Tetragonal SrYGa from first principles

The starting structure is a calculated one from the Alexandria database (agm003066432).

Our DFT code relaxed the cell in PBEsol, with our DFT code's soft PAW datasets, plane waves to 420 eV, Gaussian smearing of 0.1 eV.

Computing times, on virtual CPUs of a shared Intel Xeon server
Method | k-points | One run
PBEsol (our DFT code) | 8×8×6 | 44 s on 1 CPU
r2SCAN (our DFT code) | 8×8×6 | 85 s on 1 CPU
MS-B86bl (VASP) | 8×8×6 | not given
HSE06 (our DFT code) | 7×7×5 | 59 s on 6 CPUs
HISS+SOC (our DFT code) | 7×7×5 | 2.2 min on 16 CPUs
One run is the wall time to compute the 6-atom cell from scratch, at fixed geometry with those k-points, plus any analysis of its bands, orbitals and charges, which differs between methods.

The plasma energy is the unscreened one, from the bands' slopes on the Fermi surface, which was sampled on a fine grid of its own, and not on the k-mesh. It is not the plasmon's energy, which is shifted by transitions between bands. Among metals that have been measured, Drude fits to optical data mostly come within 10% of such values for simple and noble metals. They are up to about 40% lower for transition metals and their compounds, and lower still for strongly correlated ones. The mean over directions is a root mean square. The product ρλ of resistivity and mean free path follows from the Fermi surface alone, which was sampled on a fine grid of its own, and not on the k-mesh. It assumes one mean free path λ for all electrons, and gives neither ρ nor λ by itself. The smaller it is, the less resistivity a thin film's or wire's surfaces add. As a guide to real films it is rough: among metals that have been measured, fits to resistivity against thickness match it for some, and are larger for most, at times tenfold. The mean over directions is a harmonic one, and can be far from the value in any one direction: here the values in the basal plane and along c differ by a factor of up to 2.4.

The crystal is tetragonal (P4/nmm). Its primitive cell in extended XYZ format, in Å:
6
Lattice="4.9772 0 0 0 4.9772 0 0 0 7.493" pbc="T T T"
Ga 2.489 0 5.907
Ga 0 2.489 1.586
Sr 2.489 0 2.765
Sr 0 2.489 4.728
Y 0 0 0
Y 2.489 2.489 0

Method | Formation energy (eV/atom) | Volume per atom (Å³) | Drude plasma energy (mean over directions), in eV | Resistivity times mean free path, ρλ (mean over directions), in 10⁻¹⁶ Ω m²
PBEsol | −0.365 | 30.94 | 1.99 | 37.5

It has no band gap in PBEsol. It has none in HSE06 or HISS+SOC either.

At 0 K, PBEsol finds no imaginary vibration in a supercell of 48 atoms, though r2SCAN in our DFT code finds an imaginary vibration in a supercell of 48 atoms, which may only come from too few k-points.